Relaxed structures: Fe2Ni7

In Fe2Ni7, one Fe atom in 6 was replaced by Co, Cu or Zn. All runs used one cell of 27 atoms, in which the atoms and the lattice relaxed.

Fe2Ni7 (P-62m), spin-polarized, relaxed in PBEsol:
{"group": "P-62m", "cell": {"a": 6.745, "c": 2.432}, "sites": [["Fe", "2c", "1/3", "2/3", 0], ["Ni", "1b", 0, 0, 0.5], ["Ni", "3f", 0, 0.3066, 0], ["Ni", "3g", 0, 0.6399, 0.5]]}

Co substituting for Fe in Fe2Ni7 (P-62m), 1 in 6, spin-polarized, relaxed in PBEsol:
{"group": "P-6", "cell": {"a": 6.739, "c": 7.294}, "sites": [["Co", "1a", 0, 0, 0], ["Fe", "1c", "1/3", "2/3", 0], ["Fe", "2g", 0, 0, 0.3306], ["Fe", "2h", "1/3", "2/3", 0.3334], ["Ni", "1f", "2/3", "1/3", 0.5], ["Ni", "2i", "2/3", "1/3", 0.1662], ["Ni", "3j", 0.3591, 0.0262, 0], ["Ni", "3k", 0.0264, 0.6954, 0.5], ["Ni", "6l", 0.0269, 0.694, 0.1661], ["Ni", "6l", 0.3612, 0.0269, 0.3333]]}

Cu substituting for Fe in Fe2Ni7 (P-62m), 1 in 6, spin-polarized, relaxed in PBEsol:
{"group": "P-6", "cell": {"a": 6.744, "c": 7.301}, "sites": [["Cu", "1a", 0, 0, 0], ["Fe", "1c", "1/3", "2/3", 0], ["Fe", "2g", 0, 0, 0.3326], ["Fe", "2h", "1/3", "2/3", 0.334], ["Ni", "1f", "2/3", "1/3", 0.5], ["Ni", "2i", "2/3", "1/3", 0.1663], ["Ni", "3j", 0.3629, 0.0258, 0], ["Ni", "3k", 0.0268, 0.6952, 0.5], ["Ni", "6l", 0.0284, 0.6919, 0.1678], ["Ni", "6l", 0.3604, 0.0271, 0.3331]]}

Zn substituting for Fe in Fe2Ni7 (P-62m), 1 in 6, spin-polarized, relaxed in PBEsol:
{"group": "P-6", "cell": {"a": 6.752, "c": 7.308}, "sites": [["Fe", "1c", "1/3", "2/3", 0], ["Fe", "2g", 0, 0, 0.3385], ["Fe", "2h", "1/3", "2/3", 0.3336], ["Ni", "1f", "2/3", "1/3", 0.5], ["Ni", "2i", "2/3", "1/3", 0.1673], ["Ni", "3j", 0.3652, 0.0265, 0], ["Ni", "3k", 0.0274, 0.6924, 0.5], ["Ni", "6l", 0.028, 0.6919, 0.1685], ["Ni", "6l", 0.3597, 0.0269, 0.3334], ["Zn", "1a", 0, 0, 0]]}
